Crystal record: K4AgAu3C8 (Fmmm)

K4AgAu3C8 was built from CsAgC2 (P42/mmc) by replacing Cs by K, then replacing 75% of the Ag by Au in an ordered pattern.

How was it computed?
HSE06: hybrid DFT (VASP), gave the structure
r2SCAN: meta-GGA DFT (VASP), relaxed for itself
SevenNet-0: machine-learned potential, relaxed for itself

Computing times, on virtual CPUs of a shared Intel Xeon server
Method | k-points | One run
HSE06 (VASP) | 2×2×2 | not given
r2SCAN (VASP) | 4×4×4 | not given
rMS-RPBEl (VASP) | 4×4×4 | not given
r2SCAN+D3(BJ) (GPAW) | 4×4×4 | 20 min on 8 CPUs
DD-RSH-CAM (VASP) | 2×2×2 | not given
SevenNet-0 | n/a | under 1 s on 1 CPU
One run is the wall time to compute the 16-atom cell from scratch, at fixed geometry with those k-points, plus any analysis of its bands, orbitals and charges, which differs between methods. One run of DD-RSH-CAM (VASP) leaves out the run for its permittivity. Semilocal runs correct the energies, forces and stresses of HSE06 (VASP) for a coarse k-mesh, and a single run's time leaves them out.

The formation energy's elemental references include diamond-cubic C. The HSE06 k-mesh is coarse, which can put its gap about 0.05 eV off.

What does the calculation predict?
Property | HSE06 | r2SCAN | SevenNet-0
Band gap (eV) | 3.21 | 2.30 | n/a
Formation energy (eV/atom) | 0.227 | 0.148 | 0.167
Volume per atom (Å³) | 26.09 | 24.63 | 26.32
Harmonic-mean electron mass (m_e) | 0.409 | 0.303 | n/a

In HSE06 the gap is direct in this ordered cell; the valence edge is mainly Au d and C p; the conduction edge is mainly Au p and C p. The hybrid DD-RSH-CAM in the program VASP disagrees on the band gap, giving 4.44 eV.

What is known of its stability?
At 0 K, SevenNet-0 finds almost no stiffness against one strain. In HSE06 it is unstable against its elements.

Where are the atoms?
The crystal is orthorhombic (Fmmm). Its primitive cell in POSCAR format:
K4AgAu3C8
1.0
-5.2111 5.1626 0
-5.2111 -5.1626 0
5.2111 0 7.7576
C Au Ag K
8 3 1 4
Direct
0.4388 0.9388 0.5
0.9427 0.4427 0.5
0.0612 0.5612 0.5
0.5573 0.0573 0.5
0.8093 0.6897 0.999
0.3103 0.1907 0.001
0.1897 0.3093 0.999
0.6907 0.8103 0.001
0.9991 0.4991 0.9982
0.5009 0.0009 0.0018
0.25 0.75 0.5
0.75 0.25 0.5
0.1252 0.1252 0.2503
0.6252 0.6252 0.2503
0.3748 0.3748 0.7497
0.8748 0.8748 0.7497